Relaxed structures: TiW2

Films of TiW2 were cut with (001), (100), (110) or (101) faces. Each has the bulk's composition, and bare surfaces. Indices refer to the conventional cell of the ordered crystal (I4/mmm). On the cubic axes of the simpler crystal in which Ti and W aren't told apart, (001) is of the type {100}, (100) is of the type {100}, (110) is of the type {110} and (101) is of the type {310}. The in-plane lattice was held at the bulk's, and all atoms relaxed.

The (100) surface of TiW2 (I4/mmm), 11.0 Å film, relaxed in r2SCAN:
21
Lattice="9.5496 0 0 0 3.1638 0 0 0 22.4206" pbc="T T F"
Ti 4.775 1.582 6.41
W 1.85 1.582 6.645
W 7.7 1.582 6.645
Ti 0 0 8
W 3.203 0 8.03
W 6.347 0 8.03
W 1.627 1.582 9.628
W 7.922 1.582 9.628
Ti 4.775 1.582 9.683
Ti 0 0 11.21
W 3.12 0 11.21
W 6.43 0 11.21
Ti 4.775 1.582 12.738
W 1.627 1.582 12.792
W 7.922 1.582 12.792
Ti 0 0 14.421
W 3.203 0 14.39
W 6.347 0 14.39
W 1.85 1.582 15.776
W 7.7 1.582 15.776
Ti 4.775 1.582 16.011

The (100) surface of TiW2 (I4/mmm), 11.0 Å film, relaxed in PBEsol:
21
Lattice="9.4895 0 0 0 3.1401 0 0 0 22.4206" pbc="T T F"
Ti 4.745 1.57 6.437
W 1.805 1.57 6.675
W 7.684 1.57 6.675
Ti 0 0 8.023
W 3.184 0 8.048
W 6.306 0 8.048
W 1.613 1.57 9.641
W 7.876 1.57 9.641
Ti 4.745 1.57 9.679
Ti 0 0 11.21
W 3.114 0 11.21
W 6.376 0 11.21
Ti 4.745 1.57 12.742
W 1.613 1.57 12.78
W 7.876 1.57 12.78
Ti 0 0 14.398
W 3.184 0 14.373
W 6.306 0 14.373
W 1.805 1.57 15.745
W 7.684 1.57 15.745
Ti 4.745 1.57 15.984

The (100) surface of TiW2 (I4/mmm), 11.0 Å film, relaxed in r2SCAN+SOC:
21
Lattice="9.5557 0 0 0 3.1628 0 0 0 22.4206" pbc="T T F"
Ti 4.778 1.581 6.423
W 1.841 1.581 6.644
W 7.715 1.581 6.644
Ti 0 0 7.997
W 3.203 0 8.036
W 6.353 0 8.036
W 1.628 1.581 9.628
W 7.928 1.581 9.628
Ti 4.778 1.581 9.682
Ti 0 0 11.21
W 3.122 0 11.21
W 6.434 0 11.21
Ti 4.778 1.581 12.739
W 1.628 1.581 12.793
W 7.928 1.581 12.793
Ti 0 0 14.424
W 3.203 0 14.385
W 6.353 0 14.385
W 1.841 1.581 15.777
W 7.715 1.581 15.777
Ti 4.778 1.581 15.998

The (110) surface of TiW2 (I4/mmm), 11.1 Å film, relaxed in r2SCAN:
15
Lattice="4.4743 0 0 -2.2372 4.7748 0 0 0 21.8819" pbc="T T F"
W 0 1.694 6.548
W 2.237 3.081 6.548
Ti 2.237 0 6.553
Ti 0 0 8.715
W 2.237 1.637 8.71
W 0 3.137 8.71
Ti 2.237 0 10.941
W 0 1.646 10.941
W 2.237 3.129 10.941
Ti 0 0 13.167
W 2.237 1.637 13.172
W 0 3.137 13.172
Ti 2.237 0 15.329
W 0 1.694 15.334
W 2.237 3.081 15.334

The (110) surface of TiW2 (I4/mmm), 11.1 Å film, relaxed in PBEsol:
15
Lattice="4.4408 0 0 -2.2204 4.7448 0 0 0 21.8819" pbc="T T F"
Ti 2.22 0 6.566
W 0 1.672 6.572
W 2.22 3.073 6.572
Ti 0 0 8.725
W 2.22 1.618 8.724
W 0 3.127 8.724
Ti 2.22 0 10.941
W 0 1.627 10.941
W 2.22 3.118 10.941
Ti 0 0 13.156
W 2.22 1.618 13.158
W 0 3.127 13.158
Ti 2.22 0 15.316
W 0 1.672 15.31
W 2.22 3.073 15.31

The (110) surface of TiW2 (I4/mmm), 11.1 Å film, relaxed in r2SCAN+SOC:
15
Lattice="4.4729 0 0 -2.2364 4.7779 0 0 0 21.8819" pbc="T T F"
Ti 2.236 0 6.541
W 0 1.691 6.549
W 2.236 3.087 6.549
Ti 0 0 8.712
W 2.236 1.637 8.71
W 0 3.141 8.71
Ti 2.236 0 10.941
W 0 1.645 10.941
W 2.236 3.133 10.941
Ti 0 0 13.17
W 2.236 1.637 13.172
W 0 3.141 13.172
Ti 2.236 0 15.341
W 0 1.691 15.333
W 2.236 3.087 15.333

The (101) surface of TiW2 (I4/mmm), 11.9 Å film, relaxed in r2SCAN:
12
Lattice="3.1638 0 0 -1.5819 5.03 0 0 0 23.8994" pbc="T T F"
W 0 3.646 6.68
Ti 0 0.804 7.375
W 1.582 2.939 8.456
W 0 4.956 9.428
Ti 0 1.973 10.501
W 1.582 4.045 11.413
W 1.582 0.919 12.487
Ti 0 2.992 13.398
W 0 0.008 14.471
W 1.582 2.026 15.444
Ti 0 4.16 16.525
W 0 1.318 17.219

The (101) surface of TiW2 (I4/mmm), 11.9 Å film, relaxed in PBEsol:
12
Lattice="3.1401 0 0 -1.57 4.9978 0 0 0 23.8994" pbc="T T F"
W 0 3.631 6.712
Ti 0 0.798 7.391
W 1.57 2.909 8.486
W 0 4.925 9.443
Ti 0 1.954 10.504
W 1.57 4.008 11.422
W 1.57 0.924 12.478
Ti 0 2.979 13.395
W 0 0.007 14.456
W 1.57 2.023 15.413
Ti 0 4.134 16.508
W 0 1.301 17.187

The (101) surface of TiW2 (I4/mmm), 11.9 Å film, relaxed in r2SCAN+SOC:
12
Lattice="3.1628 0 0 -1.5814 5.0328 0 0 0 23.8994" pbc="T T F"
W 0 3.664 6.679
Ti 0 0.817 7.368
W 1.581 2.945 8.46
W 0 4.962 9.427
Ti 0 1.974 10.499
W 1.581 4.048 11.414
W 1.581 0.919 12.485
Ti 0 2.992 13.401
W 0 0.005 14.472
W 1.581 2.022 15.439
Ti 0 4.15 16.531
W 0 1.303 17.22
